Relaxed structures: Sc2GaAlO6

One point defect at a time was put into Sc2GaAlO6: O vacancy (site 2 of 2); Al vacancy. The perfect cell has 40 atoms. Its lattice was held, and the atoms relaxed.

Sc2GaAlO6 (R3), relaxed in r2SCAN:
{"group": "R3", "cell": {"a": 5.116, "c": 13.478}, "sites": [["Al", "3a", 0, 0, 0.3508], ["Ga", "3a", 0, 0, 0.8543], ["O", "9b", 0.0504, 0.3427, 0.4183], ["O", "9b", 0.0571, 0.699, 0.9212], ["Sc", "3a", 0, 0, 0.1368], ["Sc", "3a", 0, 0, 0.6397]]}

Sc2GaAlO6 (R3), relaxed in r2SCAN+rVV10:
{"group": "R3", "cell": {"a": 5.114, "c": 13.426}, "sites": [["Al", "3a", 0, 0, 0.3509], ["Ga", "3a", 0, 0, 0.8542], ["O", "9b", 0.0509, 0.3428, 0.4185], ["O", "9b", 0.0575, 0.6994, 0.9213], ["Sc", "3a", 0, 0, 0.1364], ["Sc", "3a", 0, 0, 0.6391]]}

A neutral O vacancy (site 2 of 2) in Sc2GaAlO6 (R3), 40-atom cell, relaxed in r2SCAN:
39
Lattice="-5.1158 2.9536 -4.4928 -5.1158 -2.9536 4.4928 0 5.9072 4.4928" pbc="T T T"
Ga -5.103 2.957 -2.523
O -5.737 4.396 -1.156
O -6.04 1.695 -1.139
O -3.561 2.807 -1.139
Al -7.668 1.463 -0.25
Al -2.544 1.515 -0.243
Al -5.106 5.902 -0.224
Sc -5.131 2.96 0.361
O -9.16 1.33 1.049
O -1.88 2.809 1.008
O -4.282 4.7 1.041
O -6.641 5.772 1.044
O -6.793 0.252 1.054
O -1.671 0.259 1.066
O -4.045 1.374 1.098
O -7.065 2.856 1.05
O -4.478 7.27 1.1
Ga -5.101 -0.006 1.935
Ga -7.677 4.448 1.969
Ga -2.655 4.267 2.063
Sc -7.664 1.49 2.638
Sc -2.535 1.467 2.624
Sc -5.1 5.899 2.654
O -6.034 -1.238 3.31
O -3.552 -0.195 3.313
O -5.709 1.466 3.332
O -8.6 3.181 3.342
O -8.298 5.851 3.348
O -6.127 4.235 3.359
O -0.92 4.279 3.407
O -3.205 5.933 3.401
Al -5.245 2.941 4.34
Sc -5.085 -0.001 4.829
Sc -2.539 4.462 4.821
Sc -7.692 4.414 4.886
O -4.221 1.761 5.487
O -4.492 4.302 5.496
O -6.661 2.762 5.597
Sc -5.133 2.948 7.146

A neutral O vacancy (site 2 of 2) in Sc2GaAlO6 (R3), 40-atom cell, relaxed in PBE:
39
Lattice="-5.1626 2.9806 -4.5566 -5.1626 -2.9806 4.5566 0 5.9613 4.5566" pbc="T T T"
Ga -5.133 2.982 -2.572
O -5.807 4.44 -1.165
O -6.087 1.694 -1.141
O -3.587 2.863 -1.146
Al -7.737 1.47 -0.259
Al -2.565 1.549 -0.262
Al -5.151 5.951 -0.222
Sc -5.189 2.986 0.344
O -1.87 2.811 1.004
O -6.869 0.245 1.073
O -1.691 0.244 1.093
O -9.241 1.36 1.062
O -4.088 1.422 1.138
O -7.118 2.88 1.07
O -4.356 4.731 1.061
O -6.715 5.851 1.062
O -4.491 7.324 1.139
Ga -5.146 -0.013 1.934
Ga -7.748 4.499 1.982
Ga -2.697 4.265 2.075
Sc -2.541 1.45 2.63
Sc -7.729 1.515 2.66
Sc -5.14 5.951 2.688
O -6.078 -1.262 3.352
O -3.572 -0.189 3.362
O -5.781 1.485 3.395
O -8.667 3.193 3.406
O -6.17 4.285 3.422
O -8.39 5.9 3.405
O -0.894 4.344 3.495
O -3.268 6.013 3.492
Al -5.325 2.963 4.423
Sc -5.124 -0.003 4.865
Sc -7.766 4.453 4.936
Sc -2.551 4.519 4.856
O -4.28 1.766 5.566
O -4.509 4.326 5.568
O -6.734 2.805 5.693
Sc -5.184 2.969 7.241

A neutral O vacancy (site 2 of 2) in Sc2GaAlO6 (R3), 40-atom cell, relaxed in r2SCAN+rVV10:
39
Lattice="-5.1143 2.9527 -4.4755 -5.1143 -2.9527 4.4755 0 5.9055 4.4755" pbc="T T T"
Ga -5.104 2.957 -2.513
O -5.733 4.393 -1.153
O -6.039 1.696 -1.137
O -3.561 2.802 -1.136
Al -7.666 1.463 -0.249
Al -2.543 1.511 -0.24
Al -5.105 5.901 -0.226
Sc -5.128 2.959 0.368
O -6.791 0.252 1.049
O -9.157 1.329 1.045
O -1.884 2.812 1.01
O -7.064 2.853 1.045
O -4.275 4.701 1.036
O -6.637 5.768 1.038
O -1.672 0.262 1.06
O -4.042 1.37 1.09
O -4.481 7.269 1.091
Ga -5.1 -0.004 1.929
Ga -7.674 4.444 1.962
Ga -2.651 4.274 2.058
Sc -7.663 1.488 2.635
Sc -2.538 1.471 2.626
Sc -5.1 5.899 2.648
O -6.034 -1.237 3.298
O -3.553 -0.197 3.299
O -5.705 1.462 3.315
O -8.6 3.182 3.325
O -6.127 4.233 3.341
O -8.294 5.85 3.332
O -0.927 4.274 3.386
O -3.199 5.927 3.381
Al -5.232 2.942 4.313
Sc -5.085 0 4.821
Sc -2.54 4.459 4.814
Sc -7.688 4.411 4.874
O -4.216 1.762 5.462
O -4.493 4.303 5.475
O -6.655 2.759 5.57
Sc -5.131 2.949 7.122

A neutral Al vacancy in Sc2GaAlO6 (R3), 40-atom cell, spin-polarized, relaxed in r2SCAN:
{"group": "R3", "cell": {"a": 10.232, "c": 13.478}, "sites": [["Al", "9b", 0.0008, 0.5034, 0.3488], ["Ga", "3a", 0, 0, 0.8562], ["Ga", "9b", 0.1668, 0.8287, 0.1938], ["O", "9b", 0.0042, 0.8121, 0.0844], ["O", "9b", 0.012, 0.6519, 0.2572], ["O", "9b", 0.0173, 0.1915, 0.5825], ["O", "9b", 0.0197, 0.1675, 0.2499], ["O", "9b", 0.0202, 0.3522, 0.7458], ["O", "9b", 0.0218, 0.8604, 0.7513], ["O", "9b", 0.1592, 0.6999, 0.0886], ["O", "9b", 0.1788, 0.0298, 0.9209], ["Sc", "3a", 0, 0, 0.1601], ["Sc", "3a", 0, 0, 0.6418], ["Sc", "9b", 0.1633, 0.3374, 0.971], ["Sc", "9b", 0.166, 0.3406, 0.4696]]}

A neutral Al vacancy in Sc2GaAlO6 (R3), 40-atom cell, spin-polarized, relaxed in PBE:
{"group": "R3", "cell": {"a": 10.325, "c": 13.67}, "sites": [["Al", "9b", 0.0011, 0.503, 0.3488], ["Ga", "3a", 0, 0, 0.8586], ["Ga", "9b", 0.168, 0.8261, 0.1959], ["O", "9b", 0.0013, 0.8173, 0.0802], ["O", "9b", 0.0092, 0.6514, 0.2577], ["O", "9b", 0.0159, 0.3474, 0.7436], ["O", "9b", 0.0191, 0.1686, 0.2464], ["O", "9b", 0.0198, 0.1907, 0.5832], ["O", "9b", 0.02, 0.8582, 0.751], ["O", "9b", 0.1589, 0.6999, 0.0907], ["O", "9b", 0.1798, 0.0273, 0.9202], ["Sc", "3a", 0, 0, 0.1574], ["Sc", "3a", 0, 0, 0.6446], ["Sc", "9b", 0.1648, 0.3406, 0.9745], ["Sc", "9b", 0.1672, 0.3395, 0.4705]]}

A neutral Al vacancy in Sc2GaAlO6 (R3), 40-atom cell, spin-polarized, relaxed in r2SCAN+rVV10:
{"group": "R3", "cell": {"a": 10.229, "c": 13.426}, "sites": [["Al", "9b", 0.0006, 0.5032, 0.3489], ["Ga", "3a", 0, 0, 0.8564], ["Ga", "9b", 0.167, 0.8293, 0.1932], ["O", "9b", 0.0045, 0.8123, 0.0847], ["O", "9b", 0.0123, 0.6518, 0.2569], ["O", "9b", 0.0172, 0.1918, 0.5828], ["O", "9b", 0.0204, 0.1674, 0.2509], ["O", "9b", 0.0208, 0.3532, 0.7465], ["O", "9b", 0.022, 0.8605, 0.7515], ["O", "9b", 0.1605, 0.6997, 0.0882], ["O", "9b", 0.179, 0.0299, 0.9209], ["Sc", "3a", 0, 0, 0.1599], ["Sc", "3a", 0, 0, 0.6414], ["Sc", "9b", 0.1636, 0.3374, 0.9704], ["Sc", "9b", 0.166, 0.3403, 0.469]]}
